Magnetic moments of Eu3Ru2Ge3 (Cmcm)

The starting structure is that of Dy3Ru2Ge3 (Cmcm), with Dy replaced by Eu.

VASP relaxed the atoms and the lattice in PBE+U, with PBE PAW potentials (Ge_d, Ru_pv, Eu), a 520 eV cutoff, Gaussian smearing of 0.1 eV, U = 6 eV on Eu f and 7×7×2 k-points along the computed cell's own vectors. The spins are collinear and spin–orbit coupling is left out, so no moment has an orbital part. An atom's moment is the part within a sphere round it, so the atoms' moments needn't add up to the cell's. In a test, a search of spin orders like the one below ended with antiparallel spins for three in four known antiferromagnets, and with parallel ones for seven in eight ferromagnets.

Computing times, on virtual CPUs of a shared Intel Xeon server
Method | k-points | Work | Runs | Total CPU time
PBE+U (VASP) | 7×7×2 | 1 cell of 16 atoms, relaxed | 7 | 80 h
A total includes any relaxation, mostly from another method's geometry, and further runs for band edges, spin states, other properties or references, whose cells and meshes can differ.

The PBE+U formation energy is against the pure elements, each relaxed by the same method, and has no fitted corrections. In a test on known compounds, such values lay typically 0.05 eV per atom from measured enthalpies, and over 0.18 in one case of ten. It doesn't show whether the crystal is stable against other compounds.

The crystal is orthorhombic, Cmcm (No. 63), with a = 4.451 Å, b = 11.285 Å, c = 14.542 Å. These and the sites are of the conventional cell, and the computed one has 16 atoms.

Element | Site | Position | Spin moment in PBE+U (μB)
Ge | 8f | 0, 0.3696, 0.0437 | 0.00
Ge | 4c | 0, 0.7057, 1/4 | −0.02
Ru | 8f | 0, 0.2203, 0.5811 | −0.05
Eu | 8f | 0, 0.0815, 0.1124 | 6.74
Eu | 4c | 0, 0.3901, 1/4 | 6.74

Property | Method and value
Net spin moment of the 16-atom cell | PBE+U gives 42.94 μB
Formation energy | PBE+U gives −0.445 eV/atom
Volume | PBE+U gives 22.82 Å³ per atom

In PBE+U the state given has parallel spins, and no gap or one of under 0.1 eV. Its spins started with sizes of 7 μB on Eu. The crystal was first relaxed from a start with parallel spins, and two other patterns of signs were then tried at that geometry. The first state is the one given. The nearest other had antiparallel spins that cancel, and lay 5 meV per atom of Eu above it. So small a difference leaves the true order open. The relaxation kept the symmetry of the atoms and their starting spins. Any distortions of under 0.02 Å were then averaged out.